Relaxed structures: Zn8S5Se3

In Zn8S5Se3, every Zn atom was replaced by Mg, Cu, Cd or Hg. Each began in the structure of Zn8S5Se3, and the atoms and the lattice relaxed within its symmetry.

Mg8S5Se3 (P3m1), relaxed in PBEsol (VASP):
{"group": "P3m1", "cell": {"a": 4.075, "c": 26.511}, "sites": [["Mg", "1a", 0, 0, 0.2538], ["Mg", "1a", 0, 0, 0.6272], ["Mg", "1a", 0, 0, 0.868], ["Mg", "1b", "1/3", "2/3", 0.0005], ["Mg", "1b", "1/3", "2/3", 0.5062], ["Mg", "1c", "2/3", "1/3", 0.1213], ["Mg", "1c", "2/3", "1/3", 0.3737], ["Mg", "1c", "2/3", "1/3", 0.7482], ["S", "1a", 0, 0, 0.3459], ["S", "1a", 0, 0, 0.7196], ["S", "1b", "1/3", "2/3", 0.0929], ["S", "1b", "1/3", "2/3", 0.5986], ["S", "1c", "2/3", "1/3", 0.8403], ["Se", "1a", 0, 0, 0.965], ["Se", "1c", "2/3", "1/3", 0.2184], ["Se", "1c", "2/3", "1/3", 0.4708]]}

Cd8S5Se3 (P3m1), relaxed in PBEsol (VASP):
{"group": "P3m1", "cell": {"a": 4.195, "c": 27.416}, "sites": [["Cd", "1a", 0, 0, 0.2535], ["Cd", "1a", 0, 0, 0.6268], ["Cd", "1a", 0, 0, 0.8691], ["Cd", "1b", "1/3", "2/3", 0.0008], ["Cd", "1b", "1/3", "2/3", 0.506], ["Cd", "1c", "2/3", "1/3", 0.1217], ["Cd", "1c", "2/3", "1/3", 0.3743], ["Cd", "1c", "2/3", "1/3", 0.7481], ["S", "1a", 0, 0, 0.3456], ["S", "1a", 0, 0, 0.7192], ["S", "1b", "1/3", "2/3", 0.0929], ["S", "1b", "1/3", "2/3", 0.5981], ["S", "1c", "2/3", "1/3", 0.8405], ["Se", "1a", 0, 0, 0.9653], ["Se", "1c", "2/3", "1/3", 0.2179], ["Se", "1c", "2/3", "1/3", 0.4705]]}
